Relaxed structures: Zr3CN2

Biaxial strain was applied to Zr3CN2 in the (11-20) plane. Positive strain is tensile. Indices refer to the conventional cell of the ordered crystal (P-3m1). On the cubic axes of the simpler crystal in which C and N aren't told apart, (11-20) is of the type {110}. The atoms and the rest of the lattice relaxed, so that the only stress is the imposed one.

Zr3CN2 (P-3m1), -1.5% biaxial strain in the (11-20) plane, relaxed in PBEsol (Quantum ESPRESSO):
{"group": "C2/m", "cell": {"a": 5.549, "b": 3.284, "c": 7.817, "beta": 90.0}, "sites": [["C", "2a", 0, 0, 0], ["N", "4i", 0.1665, 0.5, 0.6613], ["Zr", "2c", 0, 0, 0.5], ["Zr", "4i", 0.1658, 0.5, 0.166]]}

Zr3CN2 (P-3m1), -0.75% biaxial strain in the (11-20) plane, relaxed in PBEsol (Quantum ESPRESSO):
{"group": "C2/m", "cell": {"a": 5.591, "b": 3.268, "c": 7.877, "beta": 90.0}, "sites": [["C", "2a", 0, 0, 0], ["N", "4i", 0.1666, 0.5, 0.6613], ["Zr", "2c", 0, 0, 0.5], ["Zr", "4i", 0.1662, 0.5, 0.1658]]}

Zr3CN2 (P-3m1), +0.75% biaxial strain in the (11-20) plane, relaxed in PBEsol (Quantum ESPRESSO):
{"group": "C2/m", "cell": {"a": 5.676, "b": 3.237, "c": 7.996, "beta": 90.0}, "sites": [["C", "2a", 0, 0, 0], ["N", "4i", 0.1667, 0.5, 0.6613], ["Zr", "2c", 0, 0, 0.5], ["Zr", "4i", 0.1671, 0.5, 0.1654]]}

Zr3CN2 (P-3m1), +1.5% biaxial strain in the (11-20) plane, relaxed in PBEsol (Quantum ESPRESSO):
{"group": "C2/m", "cell": {"a": 5.718, "b": 3.223, "c": 8.055, "beta": 90.0}, "sites": [["C", "2a", 0, 0, 0], ["N", "4i", 0.1668, 0.5, 0.6612], ["Zr", "2c", 0, 0, 0.5], ["Zr", "4i", 0.1676, 0.5, 0.1651]]}

Zr3CN2 (P-3m1), +1.5% biaxial strain in the (11-20) plane, other dimensions held, relaxed in PBEsol (Quantum ESPRESSO):
{"group": "C2/m", "cell": {"a": 5.718, "b": 3.253, "c": 8.055, "beta": 90.0}, "sites": [["C", "2a", 0, 0, 0], ["N", "4i", 0.1668, 0.5, 0.661], ["Zr", "2c", 0, 0, 0.5], ["Zr", "4i", 0.1673, 0.5, 0.165]]}
